Relaxed structures: Zr6MnSn2

One point defect at a time was put into Zr6MnSn2: Zr vacancy (13-fold site); Zr-on-Sn antisite. The perfect cell has 27 atoms. Its lattice was held, and the atoms relaxed.

Zr6MnSn2 (P-62m), relaxed in r2SCAN:
{"group": "P-62m", "cell": {"a": 8.02, "c": 3.47}, "sites": [["Mn", "1a", 0, 0, 0], ["Sn", "2d", "1/3", "2/3", 0.5], ["Zr", "3f", 0, 0.3899, 0], ["Zr", "3g", 0, 0.7587, 0.5]]}

A neutral Zr vacancy (13-fold site) in Zr6MnSn2 (P-62m), 27-atom cell, relaxed in r2SCAN:
{"group": "Amm2", "cell": {"a": 10.409, "b": 13.891, "c": 8.02}, "sites": [["Mn", "2a", 0, 0, 0.9804], ["Mn", "4c", 0.3288, 0, 0.006], ["Sn", "4e", 0.5, 0.1672, 0.503], ["Sn", "8f", 0.1532, 0.1594, 0.4963], ["Zr", "2b", 0.5, 0, 0.7597], ["Zr", "4c", 0.1707, 0, 0.7612], ["Zr", "4c", 0.3359, 0, 0.3899], ["Zr", "4d", 0, 0.1911, 0.8113], ["Zr", "4e", 0.5, 0.1206, 0.12], ["Zr", "8f", 0.1649, 0.1212, 0.1201], ["Zr", "8f", 0.3256, 0.198, 0.8053]]}

A neutral Zr vacancy (13-fold site) in Zr6MnSn2 (P-62m), 27-atom cell, relaxed in PBEsol:
{"group": "Amm2", "cell": {"a": 10.335, "b": 13.707, "c": 7.914}, "sites": [["Mn", "2a", 0, 0, 0.9826], ["Mn", "4c", 0.3297, 0, 0.0056], ["Sn", "4e", 0.5, 0.1672, 0.5026], ["Sn", "8f", 0.1538, 0.1592, 0.4966], ["Zr", "2b", 0.5, 0, 0.7586], ["Zr", "4c", 0.1695, 0, 0.7611], ["Zr", "4c", 0.3357, 0, 0.3899], ["Zr", "4d", 0, 0.1918, 0.8108], ["Zr", "4e", 0.5, 0.1211, 0.1201], ["Zr", "8f", 0.165, 0.1217, 0.1206], ["Zr", "8f", 0.3263, 0.1982, 0.8049]]}

A neutral Zr-on-Sn antisite in Zr6MnSn2 (P-62m), 27-atom cell, relaxed in r2SCAN:
{"group": "P-6", "cell": {"a": 8.02, "c": 10.409}, "sites": [["Mn", "1b", 0, 0, 0.5], ["Mn", "2g", 0, 0, 0.1645], ["Sn", "1c", "1/3", "2/3", 0], ["Sn", "2h", "1/3", "2/3", 0.3442], ["Sn", "2i", "2/3", "1/3", 0.3186], ["Zr", "1e", "2/3", "1/3", 0], ["Zr", "3j", 0.2486, 0.0046, 0], ["Zr", "3k", 0.3972, 0.3817, 0.5], ["Zr", "6l", 0.0136, 0.6205, 0.1673], ["Zr", "6l", 0.2425, 0.0001, 0.3325]]}

A neutral Zr-on-Sn antisite in Zr6MnSn2 (P-62m), 27-atom cell, relaxed in PBEsol:
{"group": "P-6", "cell": {"a": 7.914, "c": 10.335}, "sites": [["Mn", "1b", 0, 0, 0.5], ["Mn", "2g", 0, 0, 0.1628], ["Sn", "1c", "1/3", "2/3", 0], ["Sn", "2h", "1/3", "2/3", 0.3444], ["Sn", "2i", "2/3", "1/3", 0.3175], ["Zr", "1e", "2/3", "1/3", 0], ["Zr", "3j", 0.2501, 0.0051, 0], ["Zr", "3k", 0.3993, 0.3824, 0.5], ["Zr", "6l", 0.0005, 0.2427, 0.3334], ["Zr", "6l", 0.0137, 0.6215, 0.1672]]}
